Relaxed structures: HfTiMoSi6

One point defect at a time was put into HfTiMoSi6: Si-on-Ti antisite; Hf-on-Mo antisite; Mo-on-Hf antisite. The perfect cell has 36 atoms. Its lattice was held, and the atoms relaxed.

A neutral Si-on-Ti antisite in HfTiMoSi6 (P2), 36-atom cell, relaxed in r2SCAN:
36
Lattice="-2.3962 -6.5687 -4.1553 2.3962 -6.5687 4.1553 -7.1137 0 4.1123" pbc="T T T"
Si -2.471 -6.513 -2.727
Si -4.68 -6.513 -1.45
Si -1.138 -11.035 -0.697
Si -3.641 -8.755 -0.677
Si -1.051 -4.459 -0.585
Mo -7.132 -6.607 -0.032
Mo -2.372 -6.592 -0.013
Si -3.704 -11.028 0.564
Si -5.872 -8.774 0.622
Si -1.084 -8.633 0.572
Si -3.617 -4.467 0.676
Si -1.114 -2.186 0.656
Si -4.771 -6.568 1.341
Si 0.006 -6.524 1.379
Hf -8.31 -8.789 2.033
Hf -3.533 -8.794 2.048
Ti -5.95 -4.398 2.035
Ti -5.919 -10.966 2.056
Si -1.179 -10.452 2.067
Hf 1.174 -8.794 2.085
Ti -1.179 -4.377 2.067
Hf -3.559 -2.22 2.057
Si -7.085 -6.567 2.751
Si -2.365 -6.524 2.755
Si -3.52 -11.02 3.52
Si -5.968 -8.767 3.451
Si -3.505 -4.446 3.495
Si -5.997 -2.205 3.469
Si -1.275 -8.633 3.561
Mo -4.736 -6.609 4.123
Mo 0.014 -6.592 4.147
Si -5.953 -11.02 4.726
Si -3.504 -8.767 4.795
Si -5.968 -4.446 4.751
Si -2.387 -6.567 5.495
Si -4.702 -6.568 6.905

A neutral Si-on-Ti antisite in HfTiMoSi6 (P2), 36-atom cell, relaxed in PBEsol:
36
Lattice="-2.3835 -6.5542 -4.1321 2.3835 -6.5542 4.1321 -7.0878 0 4.096" pbc="T T T"
Si -2.45 -6.498 -2.713
Si -4.669 -6.498 -1.437
Si -1.147 -11.001 -0.698
Si -3.616 -8.736 -0.675
Si -1.058 -4.443 -0.591
Mo -7.104 -6.59 -0.027
Mo -2.364 -6.573 -0.012
Si -3.678 -10.997 0.573
Si -5.856 -8.755 0.629
Si -1.096 -8.628 0.586
Si -3.589 -4.447 0.68
Si -1.12 -2.182 0.657
Si -4.749 -6.552 1.34
Si 0.004 -6.51 1.376
Ti -5.901 -10.94 2.049
Hf -8.278 -8.766 2.03
Hf -3.52 -8.773 2.04
Ti -5.923 -4.386 2.029
Hf -3.546 -2.211 2.048
Si -1.176 -10.503 2.057
Hf 1.168 -8.773 2.074
Ti -1.176 -4.367 2.057
Si -7.06 -6.549 2.737
Si -2.356 -6.51 2.738
Si -5.941 -8.747 3.433
Si -5.967 -2.201 3.449
Si -3.523 -10.988 3.499
Si -1.256 -8.628 3.528
Si -3.499 -4.431 3.474
Mo -4.72 -6.591 4.105
Mo 0.011 -6.573 4.126
Si -5.917 -10.988 4.711
Si -5.941 -4.431 4.737
Si -3.499 -8.747 4.777
Si -2.38 -6.549 5.473
Si -4.691 -6.552 6.87

A neutral Hf-on-Mo antisite in HfTiMoSi6 (P2), 36-atom cell, relaxed in r2SCAN:
36
Lattice="-2.3962 -6.5687 -4.1553 2.3962 -6.5687 4.1553 -7.1137 0 4.1123" pbc="T T T"
Si -2.418 -6.53 -2.8
Hf -1.221 -8.759 -2.065
Si -4.733 -6.53 -1.376
Si -3.645 -8.738 -0.659
Si -1.141 -4.413 -0.653
Si -1.128 -10.988 -0.621
Mo -7.132 -6.581 -0.032
Mo -2.374 -6.571 -0.022
Si -3.614 -10.982 0.632
Si -5.889 -8.756 0.631
Si -3.627 -4.42 0.6
Si -1.11 -2.169 0.638
Si -1.125 -8.749 0.669
Si -4.777 -6.54 1.297
Si -0.045 -6.529 1.377
Ti -5.949 -10.956 2.032
Hf -3.534 -2.19 2.044
Ti -1.179 -10.939 2.067
Hf -3.566 -8.76 2.065
Ti -5.92 -4.387 2.059
Ti -1.179 -4.336 2.067
Si -7.126 -6.528 2.729
Si -2.314 -6.529 2.757
Si -6.01 -8.82 3.442
Si -3.492 -11.003 3.493
Si -1.234 -8.749 3.465
Si -3.464 -4.369 3.485
Si -5.979 -2.188 3.46
Hf -4.736 -6.582 4.123
Mo 0.015 -6.571 4.156
Si -5.981 -11.003 4.753
Si -3.462 -8.82 4.805
Si -6.009 -4.369 4.761
Si -2.347 -6.528 5.517
Hf -5.907 -8.76 6.181
Si -4.696 -6.54 6.949

A neutral Hf-on-Mo antisite in HfTiMoSi6 (P2), 36-atom cell, relaxed in PBEsol:
36
Lattice="-2.3835 -6.5542 -4.1321 2.3835 -6.5542 4.1321 -7.0878 0 4.096" pbc="T T T"
Si -2.405 -6.515 -2.777
Hf -1.212 -8.738 -2.054
Si -4.714 -6.515 -1.373
Si -3.62 -8.722 -0.66
Si -1.143 -4.403 -0.655
Si -1.131 -10.962 -0.628
Mo -7.104 -6.567 -0.027
Mo -2.364 -6.556 -0.02
Si -3.593 -10.957 0.637
Si -5.873 -8.738 0.638
Si -3.604 -4.408 0.61
Si -1.115 -2.168 0.642
Si -1.129 -8.73 0.669
Si -4.757 -6.525 1.3
Si -0.041 -6.514 1.376
Ti -5.925 -10.931 2.026
Hf -3.524 -2.184 2.036
Ti -1.176 -10.914 2.057
Hf -3.552 -8.741 2.055
Ti -5.898 -4.377 2.052
Ti -1.176 -4.328 2.057
Si -7.096 -6.515 2.717
Si -2.311 -6.514 2.739
Si -5.977 -8.802 3.424
Si -1.223 -8.73 3.445
Si -5.95 -2.184 3.44
Si -3.49 -10.976 3.469
Si -3.466 -4.359 3.462
Hf -4.72 -6.569 4.105
Mo 0.012 -6.556 4.134
Si -5.95 -10.976 4.741
Si -5.974 -4.359 4.748
Si -3.463 -8.802 4.786
Si -2.344 -6.515 5.493
Hf -5.888 -8.741 6.155
Si -4.683 -6.525 6.91

A neutral Mo-on-Hf antisite in HfTiMoSi6 (P2), 36-atom cell, relaxed in r2SCAN:
{"group": "C2", "cell": {"a": 9.593, "b": 13.137, "c": 8.217, "beta": 90.06}, "sites": [["Hf", "2a", 0, 0.9168, 0], ["Hf", "4c", 0.248, 0.4178, 0.4995], ["Mo", "2a", 0, 0.4175, 0], ["Mo", "4c", 0.1268, 0.7509, 0.752], ["Mo", "4c", 0.1269, 0.249, 0.7493], ["Si", "4c", 0.0003, 0.4149, 0.3346], ["Si", "4c", 0.0004, 0.9162, 0.3429], ["Si", "4c", 0.1151, 0.5877, 0.5811], ["Si", "4c", 0.1156, 0.0866, 0.5793], ["Si", "4c", 0.1219, 0.7483, 0.415], ["Si", "4c", 0.1222, 0.2472, 0.4132], ["Si", "4c", 0.1259, 0.2497, 0.0806], ["Si", "4c", 0.1293, 0.7469, 0.0835], ["Si", "4c", 0.1325, 0.5838, 0.9227], ["Si", "4c", 0.1347, 0.0863, 0.9211], ["Si", "4c", 0.2458, 0.417, 0.1575], ["Si", "4c", 0.246, 0.4155, 0.843], ["Ti", "4c", 0.1258, 0.082, 0.2471], ["Ti", "4c", 0.1271, 0.5831, 0.2523]]}

A neutral Mo-on-Hf antisite in HfTiMoSi6 (P2), 36-atom cell, relaxed in PBEsol:
{"group": "C2", "cell": {"a": 9.54, "b": 13.108, "c": 8.186, "beta": 90.05}, "sites": [["Hf", "2a", 0, 0.9168, 0], ["Hf", "4c", 0.248, 0.4177, 0.4995], ["Mo", "2a", 0, 0.4173, 0], ["Mo", "4c", 0.1267, 0.7509, 0.752], ["Mo", "4c", 0.1268, 0.2492, 0.7494], ["Si", "4c", 0.0003, 0.4152, 0.3341], ["Si", "4c", 0.0005, 0.9163, 0.3416], ["Si", "4c", 0.1164, 0.5875, 0.5816], ["Si", "4c", 0.1168, 0.0865, 0.5799], ["Si", "4c", 0.1224, 0.7482, 0.4147], ["Si", "4c", 0.1227, 0.2472, 0.4132], ["Si", "4c", 0.1258, 0.2497, 0.0812], ["Si", "4c", 0.1285, 0.7468, 0.0838], ["Si", "4c", 0.1317, 0.5837, 0.9222], ["Si", "4c", 0.1334, 0.0863, 0.9205], ["Si", "4c", 0.2461, 0.4171, 0.1584], ["Si", "4c", 0.2466, 0.4156, 0.8421], ["Ti", "4c", 0.1257, 0.0821, 0.2472], ["Ti", "4c", 0.1269, 0.583, 0.2522]]}
